Crystal record: CuAgSb (P4/nmm)

CuAgSb was built from MgAgSb (P4/nmm) by replacing Mg by Cu.

Our DFT code relaxed the cell in r2SCAN, with our DFT code's soft PAW datasets, plane waves to 500 eV, Gaussian smearing of 0.1 eV. A copy was also relaxed with the hybrid HSE06 (our DFT code), PBEsol (our DFT code) and the machine-learned potential PET-OMat-S.

Computing times, on virtual CPUs of a shared AMD EPYC server
Method | k-points | One run
r2SCAN (our DFT code) | 9×9×6 | 45 s on 1 CPU
r2SCAN (VASP) | 9×9×6 | not given
PBEsol (our DFT code) | 9×9×6 | 26 s on 1 CPU
r2SCAN-L (VASP) | 9×9×6 | not given
HSE06 (our DFT code) | 7×7×5 | 41 s on 4 CPUs
PET-OMat-S | n/a | under 1 s on 1 CPU
One run is the wall time to compute the 6-atom cell from scratch, at fixed geometry with those k-points, plus any analysis of its bands, orbitals and charges, which differs between methods.

HSE06 tends to make a metal's bands too wide and its moments too large, so a GGA is often nearer to measurement. The density of states is a broadened average over interpolated bands, and can be 20% or more from the value at the Fermi level itself.

The crystal is tetragonal (P4/nmm). Its primitive cell in POSCAR format:
CuAgSb
1.0
4.1095 0 0
0 4.1095 0
0 0 6.5634
Cu Ag Sb
2 2 2
Direct
0.5 0 0.2851
0 0.5 0.7149
0 0 0
0.5 0.5 0
0.5 0 0.6821
0 0.5 0.3179

Property | Method and value
Formation energy (eV/atom) | r2SCAN gives 0.117, HSE06 gives 0.049, PBEsol gives 0.075, PET-OMat-S gives 0.072
Volume per atom (Å³) | r2SCAN gives 18.47, HSE06 gives 18.75, PBEsol gives 17.89, PET-OMat-S gives 18.84
Bulk modulus (GPa) | HSE06 gives 83, PBEsol gives 100, PET-OMat-S gives 83
Density of states at E_F (states/eV per atom) | r2SCAN gives 0.34, HSE06 gives 0.31, PBEsol gives 0.35
Shear modulus (GPa) | HSE06 gives 27, PBEsol gives 27, PET-OMat-S gives 23
Debye temperature from elasticity (K) | HSE06 gives 221, PBEsol gives 220, PET-OMat-S gives 207
Highest phonon at Γ (cm⁻¹) | HSE06 gives 170, PBEsol gives 181, PET-OMat-S gives 177

It has no band gap in r2SCAN. It has none in HSE06 either.

At 0 K, PBEsol finds no imaginary vibration at the zone centre, though PET-OMat-S finds a vibration that is very soft or unstable. In r2SCAN it is unstable against its elements.